Relaxed structures: LiMg6GaO8

A uniaxial stress strained LiMg6GaO8 along [110]. Positive strain is tensile. The atoms and the rest of the lattice relaxed, so that the only stress is the imposed one.

LiMg6GaO8 (P4/mmm), relaxed in PBE (VASP):
{"group": "P4/mmm", "cell": {"a": 4.233, "c": 8.49}, "sites": [["Ga", "1b", 0, 0, 0.5], ["Li", "1a", 0, 0, 0], ["Mg", "1c", 0.5, 0.5, 0], ["Mg", "1d", 0.5, 0.5, 0.5], ["Mg", "4i", 0, 0.5, 0.2382], ["O", "2e", 0, 0.5, 0.5], ["O", "2f", 0, 0.5, 0], ["O", "2g", 0, 0, 0.2731], ["O", "2h", 0.5, 0.5, 0.2531]]}

LiMg6GaO8 (P4/mmm), -2% uniaxial strain along [110], relaxed in PBE (VASP):
{"group": "Cmmm", "cell": {"a": 5.866, "b": 5.99, "c": 8.547}, "sites": [["Ga", "2d", 0, 0, 0.5], ["Li", "2a", 0, 0, 0], ["Mg", "2b", 0, 0.5, 0], ["Mg", "2c", 0, 0.5, 0.5], ["Mg", "8m", 0.25, 0.25, 0.2375], ["O", "4e", 0.25, 0.25, 0], ["O", "4f", 0.25, 0.25, 0.5], ["O", "4k", 0, 0, 0.2735], ["O", "4l", 0, 0.5, 0.2531]]}

LiMg6GaO8 (P4/mmm), -1% uniaxial strain along [110], relaxed in PBE (VASP):
{"group": "Cmmm", "cell": {"a": 5.926, "b": 5.987, "c": 8.519}, "sites": [["Ga", "2d", 0, 0, 0.5], ["Li", "2a", 0, 0, 0], ["Mg", "2b", 0, 0.5, 0], ["Mg", "2c", 0, 0.5, 0.5], ["Mg", "8m", 0.25, 0.25, 0.2378], ["O", "4e", 0.25, 0.25, 0], ["O", "4f", 0.25, 0.25, 0.5], ["O", "4k", 0, 0, 0.2733], ["O", "4l", 0, 0.5, 0.2531]]}

LiMg6GaO8 (P4/mmm), +1% uniaxial strain along [110], relaxed in PBE (VASP):
{"group": "Cmmm", "cell": {"a": 5.985, "b": 6.046, "c": 8.461}, "sites": [["Ga", "2d", 0, 0, 0.5], ["Li", "2a", 0, 0, 0], ["Mg", "2b", 0, 0.5, 0], ["Mg", "2c", 0, 0.5, 0.5], ["Mg", "8m", 0.25, 0.25, 0.2385], ["O", "4e", 0.25, 0.25, 0], ["O", "4f", 0.25, 0.25, 0.5], ["O", "4k", 0, 0, 0.2729], ["O", "4l", 0, 0.5, 0.2531]]}

LiMg6GaO8 (P4/mmm), +2% uniaxial strain along [110], relaxed in PBE (VASP):
{"group": "Cmmm", "cell": {"a": 5.985, "b": 6.106, "c": 8.432}, "sites": [["Ga", "2d", 0, 0, 0.5], ["Li", "2a", 0, 0, 0], ["Mg", "2b", 0, 0.5, 0], ["Mg", "2c", 0, 0.5, 0.5], ["Mg", "8m", 0.25, 0.25, 0.2388], ["O", "4e", 0.25, 0.25, 0], ["O", "4f", 0.25, 0.25, 0.5], ["O", "4k", 0, 0, 0.2727], ["O", "4l", 0, 0.5, 0.2531]]}

LiMg6GaO8 (P4/mmm), +2% uniaxial strain along [110], other dimensions held, relaxed in PBE (VASP):
{"group": "Cmmm", "cell": {"a": 5.986, "b": 6.106, "c": 8.49}, "sites": [["Ga", "2d", 0, 0, 0.5], ["Li", "2a", 0, 0, 0], ["Mg", "2b", 0, 0.5, 0], ["Mg", "2c", 0, 0.5, 0.5], ["Mg", "8m", 0.25, 0.25, 0.2386], ["O", "4e", 0.25, 0.25, 0], ["O", "4f", 0.25, 0.25, 0.5], ["O", "4k", 0, 0, 0.2735], ["O", "4l", 0, 0.5, 0.253]]}
